Computed properties of Ta4NbW11 (P-4m2)

The starting structure is that of TaW3 (Fm-3m), with 1/12 of the W replaced by Nb in one ordered arrangement.

How was it computed?
Structure relaxed by r2SCAN in our DFT code. Relaxed separately: PBEsol (our DFT code), the machine-learned potential PET-MAD-S 1.6 and the hybrid HSE06 (our DFT code).

Computing times, on virtual CPUs of a shared AMD EPYC server
Method | k-points | One run
r2SCAN (our DFT code) | 8×8×3 | 2.5 min on 1 CPU
r2SCAN (VASP) | 8×8×3 | not given
PBEsol (our DFT code) | 8×8×3 | 1.8 min on 1 CPU
r2SCAN+SOC (our DFT code) | 8×8×3 | 78 s on 8 CPUs
HSE06 (our DFT code) | 8×8×3 | 2.4 min on 12 CPUs
PET-MAD-S 1.6 | n/a | under 1 s on 1 CPU
One run is the wall time to compute the 16-atom cell from scratch, at fixed geometry with those k-points, plus any analysis of its bands, orbitals and charges, which differs between methods.

HSE06 tends to make a metal's bands too wide and its moments too large, so a GGA is often nearer to measurement. The density of states is a broadened average over interpolated bands, and can be 20% or more from the value at the Fermi level itself.

What does the calculation predict?
Formation energy (eV/atom): r2SCAN gives −0.086, PBEsol gives −0.091, PET-MAD-S 1.6 gives −0.066, HSE06 gives −0.086
Bulk modulus (GPa): PBEsol gives 285, PET-MAD-S 1.6 gives 204
Density of states within 0.4 eV of E_F (states/eV per atom): r2SCAN gives 0.46, PBEsol gives 0.47, HSE06 gives 0.40
Shear modulus (GPa): PBEsol gives 117, PET-MAD-S 1.6 gives 99

What is known of its stability?
At 0 K, PBEsol finds no imaginary vibration at the zone centre.

Where are the atoms?
data_Ta4NbW11
_symmetry_space_group_name_H-M 'P-4m2'
_symmetry_Int_Tables_number 115
_cell_length_a 4.528
_cell_length_b 4.528
_cell_length_c 12.807
_cell_angle_alpha 90
_cell_angle_beta 90
_cell_angle_gamma 90
loop_
_atom_site_label
_atom_site_fract_x
_atom_site_fract_y
_atom_site_fract_z
Nb1 0 0 0
Ta1 0.5 0 0.1268
Ta2 0 0.5 0.3757
W1 0.5 0.5 0
W2 0.5 0.5 0.2511
W3 0 0.5 0.1271
W4 0 0 0.2509
W5 0 0 0.5
W6 0.5 0 0.3758
W7 0.5 0.5 0.5